Relaxed structures: Bi4Ta2O11

In Bi4Ta2O11, one O atom in 22 (site 4 of 11) was replaced by P, S or Se. All runs used one cell of 34 atoms, in which the atoms and the lattice relaxed.

Bi4Ta2O11 (P-1), relaxed in r2SCAN+D3(BJ):
{"group": "P-1", "cell": {"a": 6.581, "b": 7.65, "c": 9.861, "alpha": 78.99, "beta": 89.97, "gamma": 89.89}, "sites": [["Bi", "2i", 0.0717, 0.0485, 0.3194], ["Bi", "2i", 0.1163, 0.5459, 0.3345], ["Bi", "2i", 0.25, 0.8731, 0.0219], ["Bi", "2i", 0.2607, 0.3743, 0.0196], ["O", "2i", 0.0424, 0.089, 0.1053], ["O", "2i", 0.093, 0.6131, 0.119], ["O", "2i", 0.1268, 0.2582, 0.6464], ["O", "2i", 0.127, 0.6569, 0.6686], ["O", "2i", 0.285, 0.2705, 0.2619], ["O", "2i", 0.2892, 0.8544, 0.2628], ["O", "2i", 0.3354, 0.9461, 0.713], ["O", "2i", 0.3847, 0.1746, 0.8947], ["O", "2i", 0.4099, 0.6347, 0.9014], ["O", "2i", 0.4777, 0.4535, 0.684], ["O", "2i", 0.495, 0.7852, 0.5004], ["Ta", "2i", 0.4061, 0.2021, 0.6894], ["Ta", "2i", 0.411, 0.7029, 0.687]]}

P substituting for O (site 4 of 11) in Bi4Ta2O11 (P-1), 1 in 22, spin-polarized, relaxed in HSE06:
34
Lattice="6.7282 0.0355 0.0356 0.0515 7.6312 0.0598 0.1044 1.9742 9.905" pbc="T T T"
Bi 5.217 4.674 0.065
Bi 1.846 6.673 0.174
Bi 1.591 2.773 0.293
O 0.233 1.086 1.075
O 4.308 2.836 1.101
O 0.386 4.473 1.136
O 4.134 6.98 1.07
O 2.01 2.584 2.549
O 3.685 4.884 2.786
O 2.123 7.137 2.835
O 6.01 6.492 3.005
Bi 0.448 0.807 3.192
O 4.448 1.071 3.185
Ta 3.929 2.947 3.154
Ta 4.01 6.761 3.192
Bi 0.614 4.729 3.273
O 5.765 3.395 3.676
O 3.199 3.034 4.957
O 3.874 6.646 5.083
P 0.952 6.395 5.668
O 0.837 3.114 6.715
Bi 6.037 4.811 6.826
O 2.498 8.586 6.797
Ta 2.829 2.908 6.851
Bi 6.431 8.813 6.94
Ta 3.149 6.784 6.998
O 4.711 2.453 7.241
O 3.095 4.811 7.184
O 4.993 6.975 7.508
O 2.604 2.702 8.898
O 6.493 5.078 8.915
O 2.648 6.904 8.885
O 6.699 8.687 8.989
Bi 5.119 2.918 9.886

P substituting for O (site 4 of 11) in Bi4Ta2O11 (P-1), 1 in 22, spin-polarized, relaxed in PBEsol:
34
Lattice="6.6994 0.0051 0.0117 0.0164 7.6568 0.0317 0.0607 1.9455 9.7567" pbc="T T T"
Bi 1.698 2.851 0.22
Bi 1.768 6.743 0.213
O 4.08 6.691 0.947
O 0.308 0.927 1.022
O 4.072 2.994 1.044
O 0.483 4.717 1.067
O 1.927 2.557 2.602
O 2.02 7.058 2.62
O 4.428 1.002 2.842
O 3.515 4.832 3.007
O 5.886 6.372 3.013
Bi 0.468 0.857 3.137
Ta 3.924 2.897 3.08
Ta 3.991 6.722 3.088
Bi 0.709 4.748 3.219
O 5.77 3.301 3.483
O 3.311 2.729 4.932
O 3.759 6.901 4.976
P 0.883 6.462 5.565
O 0.813 3.123 6.476
Bi 5.923 4.755 6.629
Bi 6.308 8.8 6.744
Ta 2.758 2.904 6.773
O 3.045 4.818 6.848
Ta 3.048 6.803 6.871
O 2.329 8.6 6.95
O 4.678 2.492 7.292
O 4.936 6.961 7.344
O 6.343 4.839 8.731
O 2.586 2.906 8.812
O 2.666 6.675 8.784
O 6.497 8.746 8.82
Bi 5.075 2.842 9.712
Bi 5.193 6.701 9.74

P substituting for O (site 4 of 11) in Bi4Ta2O11 (P-1), 1 in 22, spin-polarized, relaxed in r2SCAN:
34
Lattice="6.723 0.0328 0.0167 0.0481 7.6475 0.0477 0.076 1.9633 9.8632" pbc="T T T"
Bi 1.615 2.794 0.225
Bi 1.831 6.703 0.212
O 4.128 6.961 1.026
O 0.246 1.073 1.057
O 4.292 2.841 1.088
O 0.41 4.509 1.111
O 2.003 2.565 2.538
O 3.655 4.882 2.759
O 2.125 7.144 2.8
O 5.999 6.473 2.962
Ta 3.946 2.948 3.117
Bi 0.494 0.868 3.178
O 4.447 1.059 3.166
Ta 4.036 6.762 3.165
Bi 0.657 4.748 3.26
O 5.775 3.396 3.652
O 3.189 3.04 4.929
O 3.872 6.636 5.06
P 0.922 6.389 5.635
O 0.794 3.109 6.649
Bi 5.97 4.798 6.742
Ta 2.776 2.903 6.809
O 2.45 8.591 6.753
Bi 6.371 8.797 6.858
Ta 3.096 6.785 6.962
O 4.668 2.445 7.225
O 3.051 4.807 7.169
O 4.954 6.979 7.474
O 6.454 5.05 8.84
O 2.554 2.712 8.863
O 2.61 6.894 8.851
O 6.639 8.686 8.924
Bi 5.088 2.907 9.804
Bi 5.283 6.685 9.904

P substituting for O (site 4 of 11) in Bi4Ta2O11 (P-1), 1 in 22, spin-polarized, relaxed in r2SCAN+D3(BJ):
34
Lattice="6.6892 0.0353 0.0085 0.0507 7.6269 0.0524 0.0645 1.9647 9.8009" pbc="T T T"
Bi 1.614 2.79 0.211
Bi 1.815 6.688 0.239
O 0.244 1.068 1.05
O 4.113 6.959 1.02
O 4.273 2.82 1.077
O 0.421 4.498 1.107
O 1.992 2.564 2.523
O 3.643 4.871 2.718
O 2.125 7.135 2.796
O 5.99 6.456 2.933
Ta 3.935 2.942 3.091
Ta 4.032 6.743 3.143
Bi 0.479 0.863 3.173
O 4.447 1.059 3.17
Bi 0.689 4.72 3.25
O 5.757 3.396 3.647
O 3.156 3.061 4.892
O 3.866 6.598 5.039
P 0.904 6.375 5.593
O 0.76 3.107 6.597
Bi 5.906 4.793 6.673
O 2.404 8.572 6.696
Ta 2.737 2.9 6.765
Bi 6.329 8.773 6.794
Ta 3.06 6.772 6.92
O 3.01 4.801 7.147
O 4.627 2.438 7.162
O 4.921 6.973 7.432
O 2.522 2.704 8.806
O 6.408 5.052 8.768
O 2.597 6.89 8.811
O 6.593 8.652 8.862
Bi 5.054 2.923 9.721
Bi 5.248 6.701 9.829

S substituting for O (site 4 of 11) in Bi4Ta2O11 (P-1), 1 in 22, relaxed in HSE06:
34
Lattice="6.8153 0.0183 -0.006 0.0317 7.6891 0.0039 0.0387 1.918 9.7354" pbc="T T T"
Bi 1.874 2.966 0.214
Bi 1.689 6.783 0.23
O 0.31 0.827 1.043
O 3.949 3.072 0.996
O 4.105 6.554 0.967
O 0.748 4.934 1.092
O 1.956 2.55 2.576
O 2.02 7.068 2.613
O 4.376 0.984 2.785
Ta 4.071 6.727 2.967
Bi 0.589 0.946 3.092
Ta 3.979 2.904 3.109
O 3.549 4.832 3.094
O 5.931 6.363 3.096
O 5.854 3.29 3.178
Bi 0.682 4.83 3.189
O 3.478 2.702 4.931
O 3.767 6.986 4.917
S 0.849 6.422 5.919
O 0.913 3.167 6.448
Bi 5.962 4.521 6.546
O 3.28 4.834 6.702
Ta 3.153 6.787 6.689
Bi 6.334 8.7 6.655
Ta 2.787 2.899 6.802
O 2.527 8.64 6.953
O 4.798 2.578 7.295
O 4.98 7.106 7.311
O 6.122 4.658 8.615
O 2.672 3.075 8.75
O 6.615 8.843 8.711
O 2.93 6.572 8.768
Bi 5.2 2.835 9.585
Bi 5.01 6.675 9.63

S substituting for O (site 4 of 11) in Bi4Ta2O11 (P-1), 1 in 22, relaxed in PBEsol:
34
Lattice="6.7018 -0.0079 -0.0148 0.0016 7.6745 0.0186 0.0184 1.9329 9.6847" pbc="T T T"
Bi 1.735 2.864 0.218
Bi 1.734 6.712 0.166
O 4.061 6.643 0.93
O 0.303 0.92 1.019
O 4.006 2.996 0.992
O 0.513 4.782 1.04
O 1.923 2.535 2.558
O 1.976 7.02 2.605
O 4.415 0.978 2.769
O 3.504 4.814 3.003
O 5.868 6.348 3.047
Ta 3.987 6.712 3.019
Bi 0.5 0.879 3.105
Ta 3.935 2.881 3.053
Bi 0.743 4.788 3.198
O 5.781 3.273 3.376
O 3.324 2.7 4.885
O 3.701 6.957 4.911
S 0.805 6.432 5.655
O 0.806 3.18 6.4
Bi 5.812 4.627 6.527
Bi 6.228 8.744 6.615
Ta 2.705 2.897 6.727
O 3.106 4.821 6.765
Ta 2.994 6.79 6.752
O 2.302 8.626 6.89
O 4.683 2.58 7.228
O 4.855 7.033 7.273
O 6.183 4.769 8.603
O 2.561 2.932 8.738
O 2.622 6.666 8.694
O 6.441 8.72 8.7
Bi 5.025 2.857 9.623
Bi 5.132 6.717 9.617

S substituting for O (site 4 of 11) in Bi4Ta2O11 (P-1), 1 in 22, relaxed in r2SCAN:
34
Lattice="6.7992 0.0136 -0.0254 0.0262 7.706 0.012 0.0095 1.9326 9.6886" pbc="T T T"
Bi 1.838 2.958 0.211
Bi 1.708 6.784 0.195
O 4.106 6.603 0.945
O 0.311 0.85 1.037
O 3.962 3.057 0.978
O 0.709 4.911 1.079
O 1.954 2.555 2.553
O 2.018 7.065 2.613
O 4.4 0.984 2.762
Ta 4.071 6.735 2.967
Bi 0.585 0.935 3.098
Ta 3.989 2.9 3.074
O 3.55 4.84 3.061
O 5.935 6.367 3.072
O 5.856 3.293 3.197
Bi 0.732 4.835 3.195
O 3.437 2.702 4.894
O 3.765 7.01 4.904
S 0.812 6.458 5.852
O 0.852 3.183 6.38
Bi 5.878 4.564 6.482
Bi 6.246 8.744 6.584
Ta 2.726 2.914 6.749
O 3.213 4.847 6.683
Ta 3.085 6.812 6.679
O 2.47 8.668 6.92
O 4.746 2.609 7.245
O 4.937 7.109 7.282
O 6.103 4.71 8.559
O 6.56 8.853 8.648
O 2.608 3.047 8.709
O 2.864 6.625 8.726
Bi 5.14 2.855 9.56
Bi 5.03 6.705 9.584

S substituting for O (site 4 of 11) in Bi4Ta2O11 (P-1), 1 in 22, relaxed in r2SCAN+D3(BJ):
34
Lattice="6.7553 0.0093 -0.0341 0.0212 7.6878 0.017 -0.0045 1.9344 9.6199" pbc="T T T"
Bi 1.8 2.936 0.207
Bi 1.704 6.756 0.18
O 4.09 6.602 0.929
O 0.311 0.859 1.029
O 3.956 3.039 0.963
O 0.672 4.884 1.069
O 1.943 2.543 2.531
O 2.007 7.043 2.598
O 4.406 0.98 2.731
Ta 3.974 2.885 3.04
O 3.532 4.825 3.033
Ta 4.05 6.717 2.957
Bi 0.574 0.921 3.092
O 5.911 6.345 3.05
O 5.833 3.284 3.206
Bi 0.754 4.816 3.19
O 3.395 2.682 4.854
O 3.744 7.007 4.878
S 0.783 6.453 5.773
O 0.81 3.183 6.307
Bi 5.804 4.573 6.418
Bi 6.176 8.736 6.517
O 3.157 4.839 6.642
Ta 2.679 2.911 6.691
Ta 3.029 6.804 6.651
O 2.401 8.651 6.878
O 4.695 2.612 7.184
O 4.89 7.086 7.236
O 6.079 4.714 8.489
O 6.493 8.821 8.58
O 2.559 3.028 8.65
O 2.803 6.629 8.667
Bi 5.085 2.862 9.505
Bi 5.024 6.707 9.521

Se substituting for O (site 4 of 11) in Bi4Ta2O11 (P-1), 1 in 22, relaxed in HSE06:
34
Lattice="6.8309 -0.0006 0.0219 0.0102 7.7072 0.0424 0.074 1.9714 9.7537" pbc="T T T"
Bi 5.138 0.788 0.038
Bi 1.892 2.938 0.197
Bi 1.734 6.837 0.187
O 0.314 0.76 1.04
O 4.005 3.068 1.013
O 0.491 4.841 1.042
O 4.164 6.708 0.96
O 1.97 2.523 2.616
O 2.051 7.08 2.608
O 4.409 0.998 2.806
O 3.562 4.849 3.047
Bi 0.606 0.872 3.1
Ta 3.955 2.892 3.104
O 5.926 6.363 3.089
Ta 4.047 6.729 3.083
Bi 0.59 4.784 3.16
O 5.828 3.291 3.271
O 3.454 2.754 4.966
O 3.826 6.972 4.974
Se 0.873 6.555 5.702
O 0.928 3.203 6.538
Bi 6.05 4.64 6.693
Bi 6.28 8.851 6.741
Ta 2.839 2.964 6.814
O 3.279 4.864 6.826
Ta 3.183 6.856 6.857
O 2.599 8.703 7.027
O 4.802 2.646 7.402
O 5.008 7.136 7.4
O 6.36 4.908 8.721
O 2.72 6.624 8.743
O 2.628 3.019 8.842
O 6.634 8.858 8.792
Bi 5.34 6.681 9.753

Se substituting for O (site 4 of 11) in Bi4Ta2O11 (P-1), 1 in 22, relaxed in PBEsol:
34
Lattice="6.7433 -0.003 -0.0032 0.0074 7.6879 0.0348 0.0372 1.957 9.727" pbc="T T T"
Bi 1.765 2.878 0.216
Bi 1.75 6.752 0.183
O 4.083 6.657 0.942
O 0.315 0.892 1.009
O 4.016 3.023 1.017
O 0.508 4.792 1.021
O 1.934 2.535 2.589
O 2.006 7.044 2.61
O 4.417 0.984 2.782
O 3.518 4.827 3.036
O 5.892 6.352 3.026
Bi 0.503 0.869 3.102
Ta 3.941 2.889 3.079
Ta 4.011 6.723 3.058
Bi 0.717 4.764 3.18
O 5.798 3.274 3.371
O 3.363 2.726 4.929
O 3.781 6.961 4.953
Se 0.831 6.495 5.611
O 0.832 3.187 6.456
Bi 5.851 4.648 6.618
Bi 6.248 8.83 6.686
Ta 2.738 2.933 6.769
O 3.161 4.849 6.807
Ta 3.089 6.832 6.829
O 2.426 8.663 6.961
O 4.71 2.625 7.314
O 4.932 7.062 7.351
O 6.249 4.802 8.683
O 2.651 6.668 8.736
O 2.575 2.97 8.786
O 6.499 8.789 8.765
Bi 5.081 2.868 9.708
Bi 5.201 6.749 9.709

Se substituting for O (site 4 of 11) in Bi4Ta2O11 (P-1), 1 in 22, relaxed in r2SCAN:
34
Lattice="6.8258 -0.0009 -0.0061 0.0098 7.717 0.0281 0.034 1.9561 9.7094" pbc="T T T"
Bi 1.849 2.928 0.191
Bi 1.753 6.808 0.156
O 4.142 6.676 0.924
O 0.318 0.822 1.028
O 4.016 3.063 0.99
O 0.528 4.851 1.028
O 1.968 2.541 2.579
O 2.043 7.077 2.595
O 4.416 0.991 2.775
O 3.558 4.849 3.03
O 5.933 6.362 3.032
Ta 4.057 6.737 3.039
Bi 0.6 0.89 3.096
Ta 3.977 2.897 3.072
Bi 0.655 4.799 3.164
O 5.845 3.295 3.258
O 3.438 2.74 4.924
O 3.833 6.981 4.943
Se 0.833 6.547 5.686
O 0.863 3.171 6.433
Bi 5.942 4.613 6.602
Bi 6.197 8.832 6.639
Ta 2.76 2.939 6.763
O 3.225 4.856 6.782
Ta 3.138 6.836 6.804
O 2.573 8.699 6.965
O 4.759 2.66 7.342
O 4.976 7.094 7.365
O 6.286 4.814 8.65
O 2.689 6.657 8.711
O 6.588 8.857 8.696
O 2.574 3.005 8.768
Bi 5.179 2.816 9.702
Bi 5.27 6.725 9.703

Se substituting for O (site 4 of 11) in Bi4Ta2O11 (P-1), 1 in 22, relaxed in r2SCAN+D3(BJ):
34
Lattice="6.7902 -0.0009 -0.0188 0.0096 7.6978 0.0244 0.0157 1.9469 9.6487" pbc="T T T"
Bi 1.739 6.775 0.147
Bi 1.819 2.915 0.192
O 4.116 6.636 0.91
O 0.318 0.841 1.02
O 3.998 3.05 0.976
O 0.549 4.859 1.022
O 1.957 2.533 2.56
O 2.029 7.057 2.583
O 4.418 0.983 2.74
Ta 3.97 2.888 3.045
O 3.538 4.831 3.024
O 5.915 6.34 3.004
Ta 4.045 6.722 3.008
Bi 0.583 0.893 3.089
O 5.834 3.285 3.24
Bi 0.694 4.79 3.159
O 3.419 2.707 4.888
O 3.818 6.985 4.911
Se 0.806 6.523 5.652
O 0.824 3.155 6.35
Bi 5.862 4.59 6.523
Bi 6.139 8.802 6.562
Ta 2.71 2.922 6.712
O 3.181 4.842 6.716
Ta 3.099 6.814 6.754
O 2.517 8.672 6.928
O 4.713 2.652 7.28
O 4.941 7.063 7.315
O 6.222 4.757 8.573
O 6.532 8.829 8.619
O 2.539 3.009 8.7
O 2.682 6.641 8.669
Bi 5.134 2.847 9.619
Bi 5.207 6.735 9.636
